Relaxed structures: In6PAs3Sb2

Biaxial strain was applied to In6PAs3Sb2 in the (0001) plane. Positive strain is tensile. Indices refer to the conventional cell of the ordered crystal (P3m1). The atoms and the rest of the lattice relaxed, so that the only stress is the imposed one.

In6PAs3Sb2 (P3m1), -1.2% biaxial strain in the (0001) plane, relaxed in PBE (GPAW):
{"group": "P3m1", "cell": {"a": 4.387, "c": 21.947}, "sites": [["As", "1a", 0, 0, 0.3431], ["As", "1b", "1/3", "2/3", 0.505], ["As", "1c", "2/3", "1/3", 0.6668], ["In", "1a", 0, 0, 0.4651], ["In", "1a", 0, 0, 0.9409], ["In", "1b", "1/3", "2/3", 0.1214], ["In", "1b", "1/3", "2/3", 0.6268], ["In", "1c", "2/3", "1/3", 0.303], ["In", "1c", "2/3", "1/3", 0.7886], ["P", "1a", 0, 0, 0.8239], ["Sb", "1b", "1/3", "2/3", 0.9926], ["Sb", "1c", "2/3", "1/3", 0.1729]]}

In6PAs3Sb2 (P3m1), -2.4% biaxial strain in the (0001) plane, relaxed in PBE (GPAW):
{"group": "P3m1", "cell": {"a": 4.334, "c": 22.102}, "sites": [["As", "1a", 0, 0, 0.3436], ["As", "1b", "1/3", "2/3", 0.5055], ["As", "1c", "2/3", "1/3", 0.6673], ["In", "1a", 0, 0, 0.4646], ["In", "1a", 0, 0, 0.9402], ["In", "1b", "1/3", "2/3", 0.1208], ["In", "1b", "1/3", "2/3", 0.6263], ["In", "1c", "2/3", "1/3", 0.3026], ["In", "1c", "2/3", "1/3", 0.7881], ["P", "1a", 0, 0, 0.8242], ["Sb", "1b", "1/3", "2/3", 0.9931], ["Sb", "1c", "2/3", "1/3", 0.1736]]}

In6PAs3Sb2 (P3m1), -3.6% biaxial strain in the (0001) plane, relaxed in PBE (GPAW):
{"group": "P3m1", "cell": {"a": 4.281, "c": 22.261}, "sites": [["As", "1a", 0, 0, 0.3442], ["As", "1b", "1/3", "2/3", 0.5061], ["As", "1c", "2/3", "1/3", 0.6678], ["In", "1a", 0, 0, 0.4641], ["In", "1a", 0, 0, 0.9396], ["In", "1b", "1/3", "2/3", 0.1202], ["In", "1b", "1/3", "2/3", 0.6258], ["In", "1c", "2/3", "1/3", 0.302], ["In", "1c", "2/3", "1/3", 0.7877], ["P", "1a", 0, 0, 0.8246], ["Sb", "1b", "1/3", "2/3", 0.9937], ["Sb", "1c", "2/3", "1/3", 0.1742]]}

In6PAs3Sb2 (P3m1), -3.6% biaxial strain in the (0001) plane, other dimensions held, relaxed in PBE (GPAW):
{"group": "P3m1", "cell": {"a": 4.281, "c": 21.797}, "sites": [["As", "1a", 0, 0, 0.3437], ["As", "1b", "1/3", "2/3", 0.5055], ["As", "1c", "2/3", "1/3", 0.6672], ["In", "1a", 0, 0, 0.4647], ["In", "1a", 0, 0, 0.9399], ["In", "1b", "1/3", "2/3", 0.1207], ["In", "1b", "1/3", "2/3", 0.6263], ["In", "1c", "2/3", "1/3", 0.3027], ["In", "1c", "2/3", "1/3", 0.7881], ["P", "1a", 0, 0, 0.8237], ["Sb", "1b", "1/3", "2/3", 0.9933], ["Sb", "1c", "2/3", "1/3", 0.174]]}
